Relaxed structures: BaSi2

Superlattices of BaSi2 and BaGe2 were built with (11-20) interfaces. Each has n planes of Si and then n of Ge, and n was varied. Each stands free: its atoms and lattice relaxed, so the two kinds of layer share one in-plane lattice. The two pure crystals are given unstrained, in the same structure.

BaSiGe (P2/m), 1 + 1 superlattice, relaxed in PBEsol (GPAW):
{"group": "P2/m", "cell": {"a": 5.265, "b": 4.131, "c": 7.179, "beta": 90.06}, "sites": [["Ba", "1a", 0, 0, 0], ["Ba", "1f", 0, 0.5, 0.5], ["Ge", "2m", 0.4215, 0, 0.3279], ["Si", "2n", 0.4274, 0.5, 0.8391]]}

BaSiGe (P2/c), 2 + 2 superlattice, relaxed in PBEsol (GPAW):
{"group": "P2/c", "cell": {"a": 5.255, "b": 8.287, "c": 7.164, "beta": 90.11}, "sites": [["Ba", "2e", 0, 0.1296, 0.25], ["Ba", "2e", 0, 0.3799, 0.75], ["Ge", "4g", 0.4153, 0.1287, 0.9184], ["Si", "4g", 0.4356, 0.3791, 0.4146]]}

BaGe2 (P-3m1), relaxed in PBEsol (GPAW):
{"group": "P-3m1", "cell": {"a": 4.237, "c": 5.247}, "sites": [["Ba", "1a", 0, 0, 0], ["Ge", "2d", "1/3", "2/3", 0.4138]]}
